Tetragonal AgCuIn2Te4 from first principles

The starting structure is a calculated one from the Alexandria database (agm004851987).

r2SCAN: meta-GGA DFT (our DFT code), gave the structure
HSE06: hybrid DFT (our DFT code), at the r2SCAN geometry

Computing times, on virtual CPUs of a shared AMD EPYC server
Method | k-points | One run
r2SCAN (our DFT code) | 6×6×6 | 1.7 min on 1 CPU
revTPSS (VASP) | 6×6×6 | not given
v2-sregTM (VASP) | 6×6×6 | not given
HSEsol (VASP) | 3×3×3 | not given
HSE06 (our DFT code) | 3×3×3 | 71 s on 2 CPUs
One run is the wall time to compute the 8-atom cell from scratch, at fixed geometry with those k-points, plus any analysis of its bands, orbitals and charges, which differs between methods. Semilocal runs correct the energies, forces and stresses of HSE06 (our DFT code) for a coarse k-mesh, and a single run's time leaves them out.

Spin-orbit coupling is left out of the properties listed below, though the crystal holds Te. For the thermal conductivity, force constants were fitted to randomly displaced supercells, with k-meshes of their own, for the phonons' Boltzmann equation with three-phonon, four-phonon and isotope scattering. The crystal is perfect, ordered and at its 0 K volume, and conduction and scattering by electrons are left out. With r2SCAN or PBEsol, half of about 90 measured crystals came within a fifth and nine in ten within a factor of 2, not counting the softest and most anharmonic, for which no value is given. Where a gap was too narrow for Born charges, long-range dipole forces are left out, which in tests changed a value by up to about 10%. A random alloy can conduct several times less than an ordered one, and tens of times less if its masses differ widely. A learned potential lacks long-range dipole forces, and is typically 10 to 25% from DFT. The HSE06 k-mesh is coarse, which can put its gap about 0.1 eV off.

data_AgCuIn2Te4
_symmetry_space_group_name_H-M 'I-42m'
_symmetry_Int_Tables_number 121
_cell_length_a 6.371
_cell_length_b 6.371
_cell_length_c 12.658
_cell_angle_alpha 90
_cell_angle_beta 90
_cell_angle_gamma 90
loop_
_atom_site_label
_atom_site_fract_x
_atom_site_fract_y
_atom_site_fract_z
Cu1 0 0 0.5
Ag1 0 0 0
In1 0 0.5 0.25
Te1 0.2636 0.2636 0.1148

Band gap (eV): r2SCAN gives 0.21, HSE06 gives 0.68
Formation energy (eV/atom): r2SCAN gives −0.366
Volume per atom (Å³): r2SCAN gives 32.11
Mean lattice thermal conductivity at 300 K (W/(m K)): r2SCAN gives 3.37

The r2SCAN gap is so narrow that the bands may be crossed or inverted. PBEsol in our DFT code disagrees on the formation energy, giving −0.217 eV/atom.

At 0 K, r2SCAN finds no imaginary vibration at the zone centre.